BaCo2CN (Fmmm)

The starting structure is that of BaCo2N2 (I4/mcm), with half of the N replaced by C in one ordered arrangement.

Structure relaxed by PBEsol in the program VASP. Relaxed separately: the machine-learned potential MACE-MPA-0.

Computing times, on virtual CPUs of a shared server
Method | k-points | One run
PBEsol (VASP) | 7×7×7 | not given
r2SCAN (Quantum ESPRESSO) | 7×7×7 | 22 min on 16 CPUs
MACE-MPA-0 | n/a | under 1 s on 1 CPU
One run is the wall time to compute the 10-atom cell from scratch, at fixed geometry with those k-points, plus any analysis of its bands, orbitals and charges, which differs between methods.

The density of states is a broadened average over interpolated bands, and can be 20% or more from the value at the Fermi level itself. The properties listed below are for a state with no moment on Co. The formation energy's elemental references include diamond-cubic C.

Property | PBEsol | MACE-MPA-0
Formation energy (eV/atom) | −0.171 | −0.102
Volume per atom (Å³) | 16.58 | 17.12
Density of states at E_F (states/eV per atom) | 0.55 | n/a

It has no band gap in PBEsol, and the states at the Fermi level are mainly Co d.

At 0 K, MACE-MPA-0 finds it unstable, with imaginary vibration at the zone centre (down to 27i cm⁻¹).

The crystal is orthorhombic (Fmmm). Its primitive cell in JSON:
{"lattice_angstrom": [[3.012, 3.0296, -4.5157], [-3.0475, 3.0298, -4.5157], [-0.0355, 6.0594, 0.0]], "species": ["C", "C", "N", "N", "Co", "Co", "Co", "Co", "Ba", "Ba"], "fractional": [[0.3383, 0.6617, 0.3383], [0.6617, 0.3383, 0.6617], [0.1627, 0.8373, 0.8373], [0.8373, 0.1627, 0.1627], [0.6341, 0.3659, 0.3659], [0.3659, 0.6341, 0.6341], [0.8687, 0.1313, 0.8687], [0.1313, 0.8687, 0.1313], [0.25, 0.25, 0.25], [0.75, 0.75, 0.75]]}